Relaxed structures: NbMo2SiC4

In NbMo2SiC4, one C atom in 16 (next to 3 Nb and 1 Si) was replaced by Ge or As. All runs used one cell of 32 atoms, in which the atoms and the lattice relaxed.

NbMo2SiC4 (P3m1), relaxed in r2SCAN (VASP):
{"group": "P3m1", "cell": {"a": 3.235, "c": 11.069}, "sites": [["C", "1a", 0, 0, 0.2529], ["C", "1b", "1/3", "2/3", 0.4979], ["C", "1b", "1/3", "2/3", 0.9827], ["C", "1c", "2/3", "1/3", 0.759], ["Mo", "1b", "1/3", "2/3", 0.3139], ["Mo", "1c", "2/3", "1/3", 0.5662], ["Nb", "1a", 0, 0, 0.0661], ["Si", "1b", "1/3", "2/3", 0.8095]]}

NbMo2SiC4 (P3m1), relaxed in PBEsol (VASP):
{"group": "P3m1", "cell": {"a": 3.216, "c": 11.031}, "sites": [["C", "1a", 0, 0, 0.7466], ["C", "1b", "1/3", "2/3", 0.0173], ["C", "1b", "1/3", "2/3", 0.5025], ["C", "1c", "2/3", "1/3", 0.242], ["Mo", "1b", "1/3", "2/3", 0.6859], ["Mo", "1c", "2/3", "1/3", 0.4333], ["Nb", "1a", 0, 0, 0.9331], ["Si", "1b", "1/3", "2/3", 0.1911]]}

Ge substituting for C (next to 3 Nb and 1 Si) in NbMo2SiC4 (P3m1), 1 in 16, relaxed in r2SCAN (VASP):
{"group": "P3m1", "cell": {"a": 6.471, "c": 11.349}, "sites": [["C", "1a", 0, 0, 0.5255], ["C", "1b", "1/3", "2/3", 0.7458], ["C", "1c", "2/3", "1/3", 0.2374], ["C", "3d", 0.0061, 0.5031, 0.0177], ["C", "3d", 0.1724, 0.3448, 0.2447], ["C", "3d", 0.3472, 0.1736, 0.74], ["C", "3d", 0.5013, 0.0026, 0.4948], ["Ge", "1a", 0, 0, 0.0406], ["Mo", "1a", 0, 0, 0.7011], ["Mo", "1c", "2/3", "1/3", 0.4257], ["Mo", "3d", 0.005, 0.5025, 0.674], ["Mo", "3d", 0.159, 0.318, 0.4341], ["Nb", "1b", "1/3", "2/3", 0.9355], ["Nb", "3d", 0.3639, 0.182, 0.9219], ["Si", "1a", 0, 0, 0.2562], ["Si", "3d", 0.0001, 0.5001, 0.1863]]}

Ge substituting for C (next to 3 Nb and 1 Si) in NbMo2SiC4 (P3m1), 1 in 16, relaxed in PBEsol (VASP):
{"group": "P3m1", "cell": {"a": 6.354, "c": 11.485}, "sites": [["C", "1a", 0, 0, 0.5249], ["C", "1b", "1/3", "2/3", 0.7681], ["C", "1c", "2/3", "1/3", 0.2367], ["C", "3d", 0.1725, 0.3451, 0.2448], ["C", "3d", 0.3542, 0.1771, 0.7382], ["C", "3d", 0.5024, 0.0047, 0.0205], ["C", "3d", 0.5044, 0.0089, 0.494], ["Ge", "1a", 0, 0, 0.0462], ["Mo", "1a", 0, 0, 0.6985], ["Mo", "1c", "2/3", "1/3", 0.4189], ["Mo", "3d", 0.02, 0.51, 0.6693], ["Mo", "3d", 0.1596, 0.3192, 0.4325], ["Nb", "1b", "1/3", "2/3", 0.9469], ["Nb", "3d", 0.3611, 0.1806, 0.9177], ["Si", "1a", 0, 0, 0.2589], ["Si", "3d", 0.5003, 0.0006, 0.1861]]}

As substituting for C (next to 3 Nb and 1 Si) in NbMo2SiC4 (P3m1), 1 in 16, relaxed in r2SCAN (VASP):
{"group": "P3m1", "cell": {"a": 6.428, "c": 11.454}, "sites": [["As", "1a", 0, 0, 0.0359], ["C", "1a", 0, 0, 0.5257], ["C", "1b", "1/3", "2/3", 0.7668], ["C", "1c", "2/3", "1/3", 0.2376], ["C", "3d", 0.1721, 0.3443, 0.2459], ["C", "3d", 0.3524, 0.1762, 0.7378], ["C", "3d", 0.5005, 0.0011, 0.0208], ["C", "3d", 0.5034, 0.0068, 0.4927], ["Mo", "1a", 0, 0, 0.7007], ["Mo", "1c", "2/3", "1/3", 0.4213], ["Mo", "3d", 0.0185, 0.5093, 0.6706], ["Mo", "3d", 0.1589, 0.3178, 0.4343], ["Nb", "1b", "1/3", "2/3", 0.9462], ["Nb", "3d", 0.3648, 0.1824, 0.9187], ["Si", "1a", 0, 0, 0.2486], ["Si", "3d", 0.0004, 0.5002, 0.1875]]}

As substituting for C (next to 3 Nb and 1 Si) in NbMo2SiC4 (P3m1), 1 in 16, relaxed in PBEsol (VASP):
{"group": "P3m1", "cell": {"a": 6.369, "c": 11.454}, "sites": [["As", "1a", 0, 0, 0.039], ["C", "1a", 0, 0, 0.5263], ["C", "1b", "1/3", "2/3", 0.7682], ["C", "1c", "2/3", "1/3", 0.2379], ["C", "3d", 0.1725, 0.3449, 0.2465], ["C", "3d", 0.3547, 0.1773, 0.7373], ["C", "3d", 0.5018, 0.0037, 0.0208], ["C", "3d", 0.5036, 0.0072, 0.4932], ["Mo", "1a", 0, 0, 0.7011], ["Mo", "1c", "2/3", "1/3", 0.42], ["Mo", "3d", 0.0207, 0.5103, 0.6696], ["Mo", "3d", 0.159, 0.3179, 0.4335], ["Nb", "1b", "1/3", "2/3", 0.9468], ["Nb", "3d", 0.3624, 0.1812, 0.9173], ["Si", "1a", 0, 0, 0.2521], ["Si", "3d", 0.0002, 0.5001, 0.1872]]}
